Crystal record: Ca3Nb2O8 (C2/m)

Ca3Nb2O8 was built from Ca3V2O8 (C2/m) by replacing V by Nb.

Method
We optimised the atoms and lattice with plane-wave HSE06 in our DFT code, keeping the symmetry. For comparison we relaxed it with r2SCAN (our DFT code), the machine-learned potential PET-OMat-S and the hybrid r2SCAN0 (our DFT code).

Computing times, on virtual CPUs of a shared AMD EPYC server
Method | k-points | One run
HSE06 (our DFT code) | 4×4×3 | 46 s on 2 CPUs
r2SCAN (our DFT code) | 6×6×5 | 69 s on 1 CPU
r2SCAN0 (our DFT code) | 3×3×3 | 85 s on 1 CPU
HSE06+BSE (VASP) | 5×5×4 | not given
PET-OMat-S | n/a | under 1 s on 1 CPU
One run is the wall time to compute the 13-atom cell from scratch, at fixed geometry with those k-points, plus any analysis of its bands, orbitals and charges, which differs between methods. Semilocal runs correct the energies, forces and stresses of HSE06 (our DFT code) and r2SCAN0 (our DFT code) for a coarse k-mesh, and a single run's time leaves them out. The time of a method with +BSE in its name includes its semilocal bands and screening, but not the run whose gap it borrows.

A machine-learned potential finds that this structure, once disturbed, distorts and gains at least 27 meV per atom. r2SCAN0 is a global hybrid on r2SCAN. r2SCAN0 typically makes a semiconductor's gap 0.7 eV too wide. A review of the runs doubts the band gap, volume per atom, harmonic-mean electron mass and formation energy from vdW-DF-C09 (SIESTA), as this method may have relaxed the cell to another structure than the given one.

Structure
data_Ca3Nb2O8
_symmetry_space_group_name_H-M 'C2/m'
_symmetry_Int_Tables_number 12
_cell_length_a 10.554
_cell_length_b 5.907
_cell_length_c 6.672
_cell_angle_alpha 90
_cell_angle_beta 113.17
_cell_angle_gamma 90
loop_
_atom_site_label
_atom_site_fract_x
_atom_site_fract_y
_atom_site_fract_z
O1 0.245 0 0.2948
O2 0.6856 0 0.0999
O3 0.0169 0.2324 0.7179
Ca1 0 0 0
Ca2 0.1556 0 0.5598
Nb1 0.3849 0 0.1929

Ca has 6 O at 2.23 to 2.56 Å; Nb has 4 O at 1.80 to 1.86 Å.

Properties
Property | HSE06 | r2SCAN | PET-OMat-S | r2SCAN0
Band gap (eV) | 5.79 | 4.68 | n/a | 6.85
Formation energy (eV/atom) | −2.960 | −3.123 | n/a | n/a
Volume per atom (Å³) | 14.71 | 14.57 | 15.26 | 14.41
Harmonic-mean electron mass (m_e) | n/a | 0.661 | n/a | n/a

In HSE06 the gap is indirect. Local-orbital vdW-DF-C09 in the program SIESTA disagrees on the harmonic-mean electron mass, giving 0.837 m_e. Excitons were added by the Bethe-Salpeter equation (HSE06+BSE, in VASP), on PBEsol bands moved rigidly to the gap of HSE06. In tests, such excitons' binding energies lay up to 35% above those of published calculations. The ions are held still. In a polar crystal their screening weakens the real binding, at times severalfold if it is well under 1 eV. The equation's k-mesh and limited bands can put its refractive index 5% off, or 10% near the absorption edge. HSE06's gap is often 1 to 3 eV too narrow in a wide-gap crystal, and about 1 eV in a thin film, which puts the excitons too low by as much, and an index up to 15% too high. In HSE06+BSE, the lowest direct exciton's binding energy is 1.22 eV, the lowest bright exciton's energy is 4.93 eV and the mean refractive index at 589 nm is 1.97. The binding energy counts from the smallest direct gap, and that exciton is dark or weak.

Stability
At 0 K, HSE06 finds no imaginary vibration at the zone centre, though PBEsol in our DFT code finds it unstable against strain.